Relaxed structures: Ir3RhAl4

In Ir3RhAl4, one Al atom in 16 was replaced by Zn, Ge or Pb. All runs used one cell of 32 atoms, in which the atoms and the lattice relaxed.

Ir3RhAl4 (I4/mmm), relaxed in PBEsol:
{"group": "I4/mmm", "cell": {"a": 4.224, "c": 11.934}, "sites": [["Al", "8g", 0, 0.5, 0.124], ["Ir", "2b", 0, 0, 0.5], ["Ir", "4e", 0, 0, 0.2502], ["Rh", "2a", 0, 0, 0]]}

Ir3RhAl4 (I4/mmm), relaxed in HSE06:
{"group": "I4/mmm", "cell": {"a": 4.21, "c": 11.954}, "sites": [["Al", "8g", 0, 0.5, 0.1242], ["Ir", "2b", 0, 0, 0.5], ["Ir", "4e", 0, 0, 0.2502], ["Rh", "2a", 0, 0, 0]]}

Ir3RhAl4 (I4/mmm), relaxed in HSE12:
{"group": "I4/mmm", "cell": {"a": 4.2, "c": 11.947}, "sites": [["Al", "8g", 0, 0.5, 0.1242], ["Ir", "2b", 0, 0, 0.5], ["Ir", "4e", 0, 0, 0.2503], ["Rh", "2a", 0, 0, 0]]}

Zn substituting for Al in Ir3RhAl4 (I4/mmm), 1 in 16, relaxed in r2SCAN:
32
Lattice="4.2267 4.2257 0 -4.2267 4.2257 0 0 -4.2257 11.9607" pbc="T T T"
Rh -0.001 0 0.003
Ir -2.113 2.112 0.003
Ir 2.113 2.114 0.003
Rh 0.001 4.226 0.003
Al 0 2.113 1.485
Al -2.113 4.226 1.485
Al 2.113 4.226 1.486
Al 0 6.339 1.485
Ir 0.001 0 2.986
Ir -2.113 2.114 2.989
Ir 2.113 2.112 2.989
Ir -0.001 4.226 2.986
Al 0 2.113 4.5
Al -2.113 4.226 4.511
Al 2.113 4.226 4.507
Al 0 6.339 4.5
Ir -0.016 0 5.968
Rh -2.113 2.102 5.969
Rh 2.113 2.124 5.969
Ir 0.016 4.226 5.968
Al 0 -2.113 7.47
Al -2.113 0 7.469
Zn 2.113 0 7.46
Al 0 2.113 7.47
Ir -0.011 0 8.983
Ir -2.113 2.1 8.983
Ir 2.113 2.126 8.983
Ir 0.011 4.226 8.983
Al 0 -2.113 10.469
Al -2.113 0 10.461
Al 2.113 0 10.457
Al 0 2.113 10.469

Zn substituting for Al in Ir3RhAl4 (I4/mmm), 1 in 16, relaxed in PBEsol:
32
Lattice="4.2204 4.2197 0 -4.2204 4.2197 0 0 -4.2197 11.9395" pbc="T T T"
Rh -0.001 0 0.003
Ir -2.11 2.109 0.003
Ir 2.11 2.111 0.003
Rh 0.001 4.22 0.003
Al 0 2.11 1.482
Al -2.11 4.22 1.481
Al 2.11 4.22 1.482
Al 0 6.329 1.482
Ir 0.001 0 2.982
Ir -2.11 2.111 2.983
Ir 2.11 2.109 2.983
Ir -0.001 4.22 2.982
Al 0 2.11 4.493
Al -2.11 4.22 4.505
Al 2.11 4.22 4.499
Al 0 6.329 4.493
Ir -0.015 0 5.959
Rh -2.11 2.099 5.96
Rh 2.11 2.12 5.96
Ir 0.015 4.22 5.959
Zn 2.11 0 7.448
Al 0 -2.11 7.455
Al -2.11 0 7.455
Al 0 2.11 7.455
Ir -0.01 0 8.965
Ir -2.11 2.098 8.966
Ir 2.11 2.122 8.966
Ir 0.01 4.22 8.965
Al -2.11 0 10.443
Al 2.11 0 10.438
Al 0 -2.11 10.451
Al 0 2.11 10.451

Zn substituting for Al in Ir3RhAl4 (I4/mmm), 1 in 16, relaxed in HSE06:
32
Lattice="4.2139 4.2128 0 -4.2139 4.2128 0 0 -4.2128 11.9379" pbc="T T T"
Rh -0.001 0 0.004
Ir -2.107 2.105 0.004
Ir 2.107 2.108 0.004
Rh 0.001 4.213 0.004
Al 0 2.106 1.484
Al -2.107 4.213 1.483
Al 2.107 4.213 1.484
Al 0 6.319 1.484
Ir 0.001 0 2.981
Ir -2.107 2.108 2.981
Ir 2.107 2.105 2.981
Ir -0.001 4.213 2.981
Al 0 2.106 4.49
Al -2.107 4.213 4.505
Al 2.107 4.213 4.494
Al 0 6.319 4.49
Ir -0.02 0 5.953
Rh -2.107 2.092 5.954
Rh 2.107 2.121 5.954
Ir 0.02 4.213 5.953
Zn 2.107 0 7.447
Al 0 -2.106 7.456
Al -2.107 0 7.455
Al 0 2.106 7.456
Ir -0.015 0 8.968
Ir -2.107 2.089 8.97
Ir 2.107 2.123 8.97
Ir 0.015 4.213 8.968
Al 0 -2.106 10.448
Al -2.107 0 10.444
Al 2.107 0 10.433
Al 0 2.106 10.448

Ge substituting for Al in Ir3RhAl4 (I4/mmm), 1 in 16, relaxed in r2SCAN:
32
Lattice="4.2372 4.2371 0 -4.2372 4.2371 0 0 -4.2371 11.9589" pbc="T T T"
Rh -4.234 4.237 0.001
Rh -0.003 4.237 0.001
Al 0 2.119 1.485
Al -2.119 4.237 1.486
Al 2.119 4.237 1.483
Al 0 6.356 1.485
Ir -0.003 0 2.995
Ir -2.119 2.115 2.986
Ir 2.119 2.122 2.986
Ir 0.003 4.237 2.995
Al 0 2.119 4.493
Al -2.119 4.237 4.46
Al 2.119 4.237 4.502
Al 0 6.356 4.493
Ir 0.014 0 5.99
Rh -2.119 2.124 5.983
Rh 2.119 2.113 5.983
Ir -0.014 4.237 5.99
Ge 2.119 0 7.445
Al 0 -2.119 7.459
Al -2.119 0 7.457
Al 0 2.119 7.459
Ir 0.005 0 8.962
Ir -2.119 2.132 8.967
Ir 2.119 2.105 8.967
Ir -0.005 4.237 8.962
Al 0 -2.119 10.484
Al -2.119 0 10.473
Al 2.119 0 10.513
Al 0 2.119 10.484
Ir -2.119 -2.115 11.957
Ir -2.119 2.115 11.957

Ge substituting for Al in Ir3RhAl4 (I4/mmm), 1 in 16, relaxed in PBEsol:
32
Lattice="4.2339 4.2335 0 -4.2339 4.2335 0 0 -4.2335 11.9297" pbc="T T T"
Rh -4.23 4.234 0.001
Rh -0.003 4.234 0.001
Al 0 2.117 1.48
Al -2.117 4.234 1.481
Al 2.117 4.234 1.478
Al 0 6.35 1.48
Ir -0.003 0 2.988
Ir -2.117 2.113 2.978
Ir 2.117 2.12 2.978
Ir 0.003 4.234 2.988
Al 0 2.117 4.483
Al -2.117 4.234 4.451
Al 2.117 4.234 4.493
Al 0 6.35 4.483
Ir 0.012 0 5.974
Rh -2.117 2.124 5.969
Rh 2.117 2.11 5.969
Ir -0.012 4.234 5.974
Al 0 -2.117 7.441
Al -2.117 0 7.439
Ge 2.117 0 7.427
Al 0 2.117 7.441
Ir 0.004 0 8.939
Ir -2.117 2.131 8.946
Ir 2.117 2.103 8.946
Ir -0.004 4.234 8.939
Al -2.117 0 10.448
Al 0 -2.117 10.458
Al 2.117 0 10.486
Al 0 2.117 10.458
Ir -2.117 -2.113 11.928
Ir -2.117 2.113 11.928

Ge substituting for Al in Ir3RhAl4 (I4/mmm), 1 in 16, relaxed in HSE06:
32
Lattice="4.2263 4.2269 0 -4.2263 4.2269 0 0 -4.2269 11.9118" pbc="T T T"
Rh -4.223 4.227 0
Rh -0.003 4.227 0
Al 0 2.113 1.48
Al -2.113 4.227 1.48
Al 2.113 4.227 1.479
Al 0 6.34 1.48
Ir -0.002 0 2.985
Ir -2.113 2.111 2.973
Ir 2.113 2.116 2.973
Ir 0.002 4.227 2.985
Al -2.113 4.227 4.445
Al 0 2.113 4.476
Al 2.113 4.227 4.486
Al 0 6.34 4.476
Ir 0.016 0 5.968
Rh -2.113 2.116 5.958
Rh 2.113 2.111 5.958
Ir -0.016 4.227 5.968
Al 0 -2.113 7.427
Al -2.113 0 7.426
Ge 2.113 0 7.414
Al 0 2.113 7.427
Ir 0.006 0 8.924
Ir -2.113 2.126 8.934
Ir 2.113 2.101 8.934
Ir -0.006 4.227 8.924
Al 0 -2.113 10.443
Al -2.113 0 10.431
Al 0 2.113 10.443
Al 2.113 0 10.471
Ir -2.113 -2.111 11.91
Ir -2.113 2.111 11.91

Pb substituting for Al in Ir3RhAl4 (I4/mmm), 1 in 16, relaxed in r2SCAN:
32
Lattice="4.1848 4.1799 0 -4.1848 4.1799 0 0 -4.1799 12.57" pbc="T T T"
Rh -0.002 0 0.061
Ir -2.092 2.087 0.053
Ir 2.092 2.092 0.053
Rh 0.002 4.18 0.061
Al 0 2.09 1.565
Al -2.092 4.18 1.56
Al 2.092 4.18 1.568
Al 0 6.27 1.565
Ir 0.002 0 3.084
Ir -2.092 2.092 3.085
Ir 2.092 2.088 3.085
Ir -0.002 4.18 3.084
Al 0 2.09 4.648
Al -2.092 4.18 4.631
Al 2.092 4.18 4.626
Al 0 6.27 4.648
Rh -2.092 2.057 6.134
Rh 2.092 2.123 6.134
Ir -0.053 0 6.157
Ir 0.053 4.18 6.157
Pb 2.092 0 7.829
Al 0 -2.09 7.863
Al -2.092 0 7.856
Al 0 2.09 7.863
Ir -0.038 0 9.574
Ir -2.092 2.051 9.561
Ir 2.092 2.129 9.561
Ir 0.038 4.18 9.574
Al 0 -2.09 11.079
Al -2.092 0 11.098
Al 2.092 0 11.085
Al 0 2.09 11.079

Pb substituting for Al in Ir3RhAl4 (I4/mmm), 1 in 16, relaxed in PBEsol:
32
Lattice="4.1737 4.1689 0 -4.1737 4.1689 0 0 -4.1689 12.5746" pbc="T T T"
Rh -0.002 0 0.06
Ir -2.087 2.081 0.053
Ir 2.087 2.088 0.053
Rh 0.002 4.169 0.06
Al 0 2.084 1.564
Al -2.087 4.169 1.559
Al 2.087 4.169 1.568
Al 0 6.253 1.564
Ir 0.002 0 3.086
Ir -2.087 2.087 3.087
Ir 2.087 2.082 3.087
Ir -0.002 4.169 3.086
Al -2.087 4.169 4.638
Al 2.087 4.169 4.626
Al 0 2.084 4.65
Al 0 6.253 4.65
Rh -2.087 2.051 6.139
Rh 2.087 2.117 6.139
Ir -0.053 0 6.161
Ir 0.053 4.169 6.161
Pb 2.087 0 7.833
Al 0 -2.084 7.863
Al -2.087 0 7.858
Al 0 2.084 7.863
Ir -0.038 0 9.575
Ir -2.087 2.044 9.562
Ir 2.087 2.124 9.562
Ir 0.038 4.169 9.575
Al 0 -2.084 11.084
Al -2.087 0 11.105
Al 2.087 0 11.086
Al 0 2.084 11.084

Pb substituting for Al in Ir3RhAl4 (I4/mmm), 1 in 16, relaxed in HSE06:
32
Lattice="4.1725 4.1674 0 -4.1725 4.1674 0 0 -4.1674 12.5381" pbc="T T T"
Rh -0.001 0 0.065
Ir -2.086 2.082 0.057
Ir 2.086 2.086 0.057
Rh 0.001 4.167 0.065
Al 0 2.084 1.562
Al -2.086 4.167 1.558
Al 2.086 4.167 1.564
Al 0 6.251 1.562
Ir 0.001 0 3.075
Ir -2.086 2.086 3.07
Ir 2.086 2.082 3.07
Ir -0.001 4.167 3.075
Al 0 2.084 4.635
Al -2.086 4.167 4.619
Al 2.086 4.167 4.618
Al 0 6.251 4.635
Ir -0.047 0 6.134
Rh -2.086 2.054 6.105
Rh 2.086 2.113 6.105
Ir 0.047 4.167 6.134
Al 0 -2.084 7.842
Al -2.086 0 7.835
Pb 2.086 0 7.811
Al 0 2.084 7.842
Ir -0.035 0 9.555
Ir -2.086 2.049 9.55
Ir 2.086 2.119 9.55
Ir 0.035 4.167 9.555
Al 0 -2.084 11.051
Al -2.086 0 11.067
Al 2.086 0 11.058
Al 0 2.084 11.051

Pb substituting for Al in Ir3RhAl4 (I4/mmm), 1 in 16, relaxed in HSE12:
32
Lattice="4.1658 4.1607 0 -4.1658 4.1607 0 0 -4.1607 12.5119" pbc="T T T"
Rh -0.001 0 0.065
Ir -2.083 2.078 0.058
Ir 2.083 2.082 0.058
Rh 0.001 4.161 0.065
Al 0 2.08 1.559
Al -2.083 4.161 1.556
Al 2.083 4.161 1.562
Al 0 6.241 1.559
Ir 0.001 0 3.068
Ir -2.083 2.082 3.062
Ir 2.083 2.078 3.062
Ir -0.001 4.161 3.068
Al 0 2.08 4.625
Al -2.083 4.161 4.608
Al 2.083 4.161 4.61
Al 0 6.241 4.625
Ir -0.045 0 6.119
Rh -2.083 2.052 6.089
Rh 2.083 2.108 6.089
Ir 0.045 4.161 6.119
Al 0 -2.08 7.825
Al -2.083 0 7.819
Pb 2.083 0 7.795
Al 0 2.08 7.825
Ir -0.034 0 9.537
Ir -2.083 2.047 9.534
Ir 2.083 2.114 9.534
Ir 0.034 4.161 9.537
Al 0 -2.08 11.028
Al -2.083 0 11.042
Al 2.083 0 11.035
Al 0 2.08 11.028
